Relaxed structures: InGa2AlAs4

In InGa2AlAs4, every As atom was replaced by P or Sb. Each began in the structure of InGa2AlAs4, and the atoms and the lattice relaxed within its symmetry.

InGa2AlAs4 (P-42m), relaxed in r2SCAN (our DFT code):
{"group": "P-42m", "cell": {"a": 5.774, "c": 5.79}, "sites": [["Al", "1c", 0, 0, 0.5], ["As", "4n", 0.24, 0.24, 0.7594], ["Ga", "2e", 0, 0.5, 0], ["In", "1b", 0.5, 0.5, 0.5]]}

InGa2AlAs4 (P-42m), relaxed in optB88-vdW (CP2K):
{"group": "P-42m", "cell": {"a": 5.867, "c": 5.87}, "sites": [["Al", "1c", 0, 0, 0.5], ["As", "4n", 0.2391, 0.2391, 0.7577], ["Ga", "2e", 0, 0.5, 0], ["In", "1b", 0.5, 0.5, 0.5]]}

InGa2AlP4 (P-42m), relaxed in optB88-vdW (CP2K):
{"group": "P-42m", "cell": {"a": 5.626, "c": 5.635}, "sites": [["Al", "1c", 0, 0, 0.5], ["Ga", "2e", 0, 0.5, 0], ["In", "1b", 0.5, 0.5, 0.5], ["P", "4n", 0.2383, 0.2383, 0.7586]]}

InGa2AlSb4 (P-42m), relaxed in optB88-vdW (CP2K):
{"group": "P-42m", "cell": {"a": 6.354, "c": 6.348}, "sites": [["Al", "1c", 0, 0, 0.5], ["Ga", "2e", 0, 0.5, 0], ["In", "1b", 0.5, 0.5, 0.5], ["Sb", "4n", 0.2414, 0.2414, 0.7574]]}

InGa2AlP4 (P-42m), held on the lattice of InGa2AlAs4, relaxed in r2SCAN (our DFT code):
{"group": "P-42m", "cell": {"a": 5.774, "c": 5.79}, "sites": [["Al", "1c", 0, 0, 0.5], ["Ga", "2e", 0, 0.5, 0], ["In", "1b", 0.5, 0.5, 0.5], ["P", "4n", 0.24, 0.24, 0.7591]]}

InGa2AlP4 (P-42m), held on the lattice of InGa2AlAs4, relaxed in PBEsol (our DFT code):
{"group": "P-42m", "cell": {"a": 5.761, "c": 5.782}, "sites": [["Al", "1c", 0, 0, 0.5], ["Ga", "2e", 0, 0.5, 0], ["In", "1b", 0.5, 0.5, 0.5], ["P", "4n", 0.2403, 0.2403, 0.7593]]}

InGa2AlP4 (P-42m), held on the lattice of InGa2AlAs4, relaxed in optB88-vdW (CP2K):
{"group": "P-42m", "cell": {"a": 5.867, "c": 5.87}, "sites": [["Al", "1c", 0, 0, 0.5], ["Ga", "2e", 0, 0.5, 0], ["In", "1b", 0.5, 0.5, 0.5], ["P", "4n", 0.2389, 0.2389, 0.757]]}
